Relaxed structures: CdHg4S5

Films of CdHg4S5 with (100) faces were cut to different thicknesses. Each has the bulk's composition, and bare surfaces. Indices refer to the conventional cell of the ordered crystal (I-4m2). On the cubic axes of the simpler crystal in which Cd and Hg aren't told apart, (100) is of the type {110}. The in-plane lattice was held at the bulk's, and all atoms relaxed.

The (100) surface of CdHg4S5 (I-4m2), 4.2 Å film, relaxed in PBE (VASP):
20
Lattice="4.2393 0 0 0 29.8693 0 0 0 15.1196" pbc="T T F"
S 0 1.276 6.286
S 0 7.238 6.34
S 0 19.169 6.319
S 0 25.19 6.341
S 0 13.283 6.361
Cd 2.12 0.236 7.139
Hg 2.12 6.156 7.202
Hg 2.12 12.197 7.206
Hg 2.12 18.096 7.2
Hg 2.12 24.104 7.198
Hg 0 3.161 7.92
Hg 0 9.17 7.922
Hg 0 21.09 7.917
Hg 0 27.131 7.914
Cd 0 15.171 7.981
S 2.12 4.235 8.8
S 2.12 10.255 8.778
S 2.12 16.21 8.833
S 2.12 22.172 8.78
S 2.12 28.218 8.759

The (100) surface of CdHg4S5 (I-4m2), 6.4 Å film, relaxed in PBE (VASP):
30
Lattice="4.2393 0 0 0 29.8693 0 0 0 17.2393" pbc="T T F"
S 0 1.419 6.346
S 0 7.389 6.362
S 0 13.421 6.397
S 0 19.384 6.36
S 0 25.382 6.36
Cd 2.12 0.224 6.867
Hg 2.12 6.176 6.902
Hg 2.12 12.209 6.928
Hg 2.12 18.174 6.899
Hg 2.12 24.172 6.901
Hg 0 2.69 8.62
S 2.12 4.262 8.62
Hg 0 8.697 8.62
S 2.12 10.267 8.62
Cd 0 14.751 8.62
S 2.12 16.257 8.62
Hg 0 20.689 8.62
S 2.12 22.258 8.62
Hg 0 26.689 8.62
S 2.12 28.245 8.62
Hg 2.12 6.176 10.337
Hg 2.12 12.209 10.311
Hg 2.12 18.174 10.34
Hg 2.12 24.172 10.338
Cd 2.12 0.224 10.373
S 0 13.421 10.842
S 0 1.419 10.894
S 0 7.389 10.877
S 0 19.384 10.88
S 0 25.382 10.879

The (100) surface of CdHg4S5 (I-4m2), 8.5 Å film, relaxed in PBE (VASP):
40
Lattice="4.2393 0 0 0 29.8693 0 0 0 19.3589" pbc="T T F"
S 0 1.34 6.287
S 0 7.33 6.297
S 0 13.394 6.322
S 0 19.249 6.31
S 0 25.284 6.354
Hg 2.12 12.265 7.038
Cd 2.12 0.263 7.061
Hg 2.12 6.201 7.094
Hg 2.12 18.117 7.101
Hg 2.12 24.137 7.128
Hg 0 2.982 8.206
Hg 0 9.009 8.161
Hg 0 20.922 8.182
Hg 0 26.878 8.298
Cd 0 14.887 8.376
S 2.12 10.358 8.714
S 2.12 4.332 8.762
S 2.12 16.265 8.788
S 2.12 22.258 8.785
S 2.12 28.284 8.766
S 0 1.33 10.571
S 0 7.324 10.574
S 0 13.35 10.593
S 0 19.266 10.597
S 0 25.293 10.645
Cd 2.12 29.822 10.983
Hg 2.12 11.944 11.061
Hg 2.12 5.988 11.177
Hg 2.12 17.917 11.153
Hg 2.12 23.943 11.198
Hg 0 9.202 12.231
Hg 0 3.183 12.258
Cd 0 15.198 12.298
Hg 0 21.136 12.265
Hg 0 27.2 12.321
S 2.12 4.314 13.049
S 2.12 10.35 13.005
S 2.12 28.329 13.037
S 2.12 16.275 13.071
S 2.12 22.265 13.062
